Relaxed structures: Zr4NiGa

Hydrostatic pressure was applied to Zr4NiGa. The atoms and the lattice relaxed at each pressure.

Zr4NiGa (P4/mcc), at 3 GPa, relaxed in r2SCAN (VASP):
{"group": "P4/mcc", "cell": {"a": 6.574, "c": 5.258}, "sites": [["Ga", "2c", 0.5, 0.5, 0.25], ["Ni", "2a", 0, 0, 0.25], ["Zr", "8m", 0.1518, 0.3337, 0]]}

Zr4NiGa (P4/mcc), at 3 GPa, relaxed in PBEsol (GPAW):
{"group": "P4/mcc", "cell": {"a": 6.521, "c": 5.174}, "sites": [["Ga", "2c", 0.5, 0.5, 0.25], ["Ni", "2a", 0, 0, 0.25], ["Zr", "8m", 0.1504, 0.3337, 0]]}

Zr4NiGa (P4/mcc), at 6 GPa, relaxed in r2SCAN (VASP):
{"group": "P4/mcc", "cell": {"a": 6.531, "c": 5.208}, "sites": [["Ga", "2c", 0.5, 0.5, 0.25], ["Ni", "2a", 0, 0, 0.25], ["Zr", "8m", 0.1517, 0.3343, 0]]}

Zr4NiGa (P4/mcc), at 6 GPa, relaxed in PBEsol (GPAW):
{"group": "P4/mcc", "cell": {"a": 6.478, "c": 5.128}, "sites": [["Ga", "2c", 0.5, 0.5, 0.25], ["Ni", "2a", 0, 0, 0.25], ["Zr", "8m", 0.1502, 0.3342, 0]]}

Zr4NiGa (P4/mcc), at 9 GPa, relaxed in r2SCAN (VASP):
{"group": "P4/mcc", "cell": {"a": 6.491, "c": 5.162}, "sites": [["Ga", "2c", 0.5, 0.5, 0.25], ["Ni", "2a", 0, 0, 0.25], ["Zr", "8m", 0.1515, 0.3347, 0]]}

Zr4NiGa (P4/mcc), at 9 GPa, relaxed in PBEsol (GPAW):
{"group": "P4/mcc", "cell": {"a": 6.439, "c": 5.085}, "sites": [["Ga", "2c", 0.5, 0.5, 0.25], ["Ni", "2a", 0, 0, 0.25], ["Zr", "8m", 0.1501, 0.3347, 0]]}

Zr4NiGa (P4/mcc), at 12 GPa, relaxed in r2SCAN (VASP):
{"group": "P4/mcc", "cell": {"a": 6.454, "c": 5.12}, "sites": [["Ga", "2c", 0.5, 0.5, 0.25], ["Ni", "2a", 0, 0, 0.25], ["Zr", "8m", 0.1514, 0.3351, 0]]}

Zr4NiGa (P4/mcc), at 12 GPa, relaxed in PBEsol (GPAW):
{"group": "P4/mcc", "cell": {"a": 6.403, "c": 5.044}, "sites": [["Ga", "2c", 0.5, 0.5, 0.25], ["Ni", "2a", 0, 0, 0.25], ["Zr", "8m", 0.15, 0.3351, 0]]}
